Computed properties of Mg2Pb5Se7 (R-3m)

Mg2Pb5Se7 was modelled from Mg2Pb5S7 (R-3m; itself made from PbS by substitution) by replacing S by Se.

How was it computed?
Structure relaxed by PBEsol in the program VASP. Also run on that structure: r2SCAN (VASP). Relaxed separately: the machine-learned potential MACE-MPA-0.

Computing times, on virtual CPUs of a shared server
Method | k-points | One run
PBEsol (VASP) | 8×8×8 | 3.5 min on 16 CPUs
r2SCAN (VASP) | 8×8×8 | 28 min on 8 CPUs
MACE-MPA-0 | n/a | under 1 s on 1 CPU
One run is the wall time to compute the 14-atom cell from scratch, at fixed geometry with those k-points, plus any analysis of its bands, orbitals and charges, which differs between methods.

Spin-orbit coupling is left out of the properties listed below, though the crystal holds Pb.

Where are the atoms?
data_Mg2Pb5Se7
_symmetry_space_group_name_H-M 'R-3m'
_symmetry_Int_Tables_number 166
_cell_length_a 4.174
_cell_length_b 4.174
_cell_length_c 72.613
_cell_angle_alpha 90
_cell_angle_beta 90
_cell_angle_gamma 120
loop_
_atom_site_label
_atom_site_fract_x
_atom_site_fract_y
_atom_site_fract_z
Mg1 0 0 0.354
Se1 0 0 0.2931
Se2 0 0 0.4245
Se3 0 0 0.1415
Se4 0 0 0
Pb1 0 0 0.0661
Pb2 0 0 0.217
Pb3 0 0 0.5

Mg has 6 Se at 2.80 to 2.84 Å; Pb has 6 Se at 3.02 to 3.06 Å.

What does the calculation predict?
Property | Method and value
Band gap (eV) | PBEsol gives 0.06, r2SCAN gives 0.39
Formation energy (eV/atom) | PBEsol gives −0.713, MACE-MPA-0 gives −0.726
Volume per atom (Å³) | PBEsol gives 26.09, MACE-MPA-0 gives 27.40
Bulk modulus (GPa) | MACE-MPA-0 gives 47

What is known of its stability?
At 0 K, MACE-MPA-0 finds no imaginary vibration in a supercell of 56 atoms.